Relaxed structures: La3Cu

In La3Cu, one La atom in 24 (12-fold site) was replaced by Sr, Y or Gd. All runs used one cell of 32 atoms, in which the atoms and the lattice relaxed.

La3Cu (P4/mmm), relaxed in PBEsol:
{"group": "P4/mmm", "cell": {"a": 3.63, "c": 8.504}, "sites": [["Cu", "1b", 0, 0, 0.5], ["La", "1a", 0, 0, 0], ["La", "2h", 0.5, 0.5, 0.2962]]}

La3Cu (P4/mmm), relaxed in r2SCAN:
{"group": "P4/mmm", "cell": {"a": 3.682, "c": 9.098}, "sites": [["Cu", "1b", 0, 0, 0.5], ["La", "1a", 0, 0, 0], ["La", "2h", 0.5, 0.5, 0.3087]]}

Sr substituting for La (12-fold site) in La3Cu (P4/mmm), 1 in 24, relaxed in PBEsol:
{"group": "I4/mmm", "cell": {"a": 10.308, "c": 17.261}, "sites": [["Cu", "4d", 0, 0.5, 0.25], ["Cu", "4e", 0, 0, 0.2459], ["Cu", "8f", 0.25, 0.25, 0.25], ["La", "2b", 0, 0, 0.5], ["La", "4c", 0, 0.5, 0], ["La", "8h", 0.2378, 0.2378, 0.5], ["La", "16n", 0, 0.2474, 0.3519], ["La", "16n", 0, 0.2563, 0.1535], ["Sr", "2a", 0, 0, 0]]}

Sr substituting for La (12-fold site) in La3Cu (P4/mmm), 1 in 24, relaxed in r2SCAN:
{"group": "I4/mmm", "cell": {"a": 10.466, "c": 18.467}, "sites": [["Cu", "4d", 0, 0.5, 0.25], ["Cu", "4e", 0, 0, 0.2474], ["Cu", "8f", 0.25, 0.25, 0.25], ["La", "2b", 0, 0, 0.5], ["La", "4c", 0, 0.5, 0], ["La", "8h", 0.2336, 0.2336, 0.5], ["La", "16n", 0, 0.2462, 0.3478], ["La", "16n", 0, 0.2558, 0.1631], ["Sr", "2a", 0, 0, 0]]}

Y substituting for La (12-fold site) in La3Cu (P4/mmm), 1 in 24, relaxed in PBEsol (doubtful: the pseudopotential, basis or grid may have caused an error):
{"group": "I4/mmm", "cell": {"a": 10.252, "c": 17.124}, "sites": [["Cu", "4d", 0, 0.5, 0.25], ["Cu", "4e", 0, 0, 0.25], ["Cu", "8f", 0.25, 0.25, 0.25], ["La", "2b", 0, 0, 0.5], ["La", "4c", 0, 0.5, 0], ["La", "8h", 0.247, 0.247, 0.5], ["La", "16n", 0, 0.2503, 0.3515], ["La", "16n", 0, 0.2505, 0.1489], ["Y", "2a", 0, 0, 0]]}

Y substituting for La (12-fold site) in La3Cu (P4/mmm), 1 in 24, relaxed in r2SCAN (doubtful: the pseudopotential, basis or grid may have caused an error):
{"group": "I4/mmm", "cell": {"a": 10.427, "c": 18.071}, "sites": [["Cu", "4d", 0, 0.5, 0.25], ["Cu", "4e", 0, 0, 0.2527], ["Cu", "8f", 0.25, 0.25, 0.25], ["La", "2b", 0, 0, 0.5], ["La", "4c", 0, 0.5, 0], ["La", "8h", 0.2495, 0.2495, 0.5], ["La", "16n", 0, 0.2496, 0.1538], ["La", "16n", 0, 0.2508, 0.3467], ["Y", "2a", 0, 0, 0]]}

Gd substituting for La (12-fold site) in La3Cu (P4/mmm), 1 in 24, spin-polarized, relaxed in PBEsol:
{"group": "I4/mmm", "cell": {"a": 10.26, "c": 17.029}, "sites": [["Cu", "4d", 0, 0.5, 0.25], ["Cu", "4e", 0, 0, 0.2499], ["Cu", "8f", 0.25, 0.25, 0.25], ["Gd", "2a", 0, 0, 0], ["La", "2b", 0, 0, 0.5], ["La", "4c", 0, 0.5, 0], ["La", "8h", 0.2482, 0.2482, 0.5], ["La", "16n", 0, 0.25, 0.1479], ["La", "16n", 0, 0.2503, 0.3516]]}

Gd substituting for La (12-fold site) in La3Cu (P4/mmm), 1 in 24, spin-polarized, relaxed in r2SCAN:
{"group": "I4/mmm", "cell": {"a": 10.482, "c": 18.011}, "sites": [["Cu", "4d", 0, 0.5, 0.25], ["Cu", "4e", 0, 0, 0.2531], ["Cu", "8f", 0.25, 0.25, 0.25], ["Gd", "2a", 0, 0, 0], ["La", "2b", 0, 0, 0.5], ["La", "4c", 0, 0.5, 0], ["La", "8h", 0.2476, 0.2476, 0], ["La", "16n", 0, 0.25, 0.1538], ["La", "16n", 0, 0.251, 0.3465]]}
